Crystal record: CuAgAu2Ga4O8 (C2/m)

This crystal was modelled from AgInO2 (R-3m) by replacing 75% of the Ag by Au in an ordered pattern, then replacing In by Ga, then replacing 33.3% of the Au by Cu in an ordered pattern.

Method
We optimised the atoms and lattice with plane-wave HSE06 in our DFT code, keeping the symmetry. For comparison we relaxed it with r2SCAN (our DFT code) and the hybrid PBE0+SOC (our DFT code).

Computing times, on virtual CPUs of a shared AMD EPYC server
Method | k-points | One run
HSE06 (our DFT code) | 5×5×5 | 71 s on 6 CPUs
HSE06 (VASP) | 3×3×3 | not given
r2SCAN (our DFT code) | 5×5×5 | 1.8 min on 1 CPU
r2SCAN (our DFT code, second run) | 5×5×5 | 53 s on 1 CPU
OFR2 (VASP) | 5×5×5 | not given
PBE0+SOC (our DFT code) | 3×3×3 | 2.7 min on 6 CPUs
One run is the wall time to compute the 16-atom cell from scratch, at fixed geometry with those k-points, plus any analysis of its bands, orbitals and charges, which differs between methods. Semilocal runs correct the energies, forces and stresses of HSE06 (VASP) and PBE0+SOC (our DFT code) for a coarse k-mesh, and a single run's time leaves them out.

PBE0 is a global hybrid on PBE. PBE0 typically makes a semiconductor's gap 0.5 eV too wide.

Structure
The crystal is monoclinic (C2/m). Its primitive cell in POSCAR format:
CuAgAu2Ga4O8
1.0
-3.0048 -5.1785 0.0046
-3.0048 5.1785 -0.0046
0 -3.4469 -6.051
O Cu Au Ag Ga
8 1 2 1 4
Direct
0.6151 0.8899 0.6649
0.6166 0.3834 0.6512
0.1063 0.8937 0.6761
0.1101 0.3849 0.6649
0.8937 0.1063 0.3239
0.8899 0.6151 0.3351
0.3849 0.1101 0.3351
0.3834 0.6166 0.3488
0 0 0
0 0.5 0
0.5 0 0
0.5 0.5 0
0.5 0 0.5
0.5 0.5 0.5
0 0 0.5
0 0.5 0.5

Ga has 6 O at 1.95 to 2.04 Å.

Properties
Property | HSE06 | r2SCAN | PBE0+SOC
Band gap (eV) | 1.60 | 0.79 | 2.24
Formation energy (eV/atom) | −1.281 | −1.405 | n/a
Volume per atom (Å³) | 11.78 | 11.72 | 11.76
Harmonic-mean electron mass (m_e) | n/a | 0.572 | n/a
Harmonic-mean hole mass (m_e) | n/a | 0.54 | n/a

In HSE06 the gap is direct in this ordered cell; the valence edge is mainly Au d; the conduction edge is mainly Au d, Ga s and O s. PBEsol in our DFT code disagrees on the harmonic-mean electron mass, giving 0.793 m_e.

Stability
At 0 K, PBEsol in our DFT code finds no imaginary vibration at the zone centre.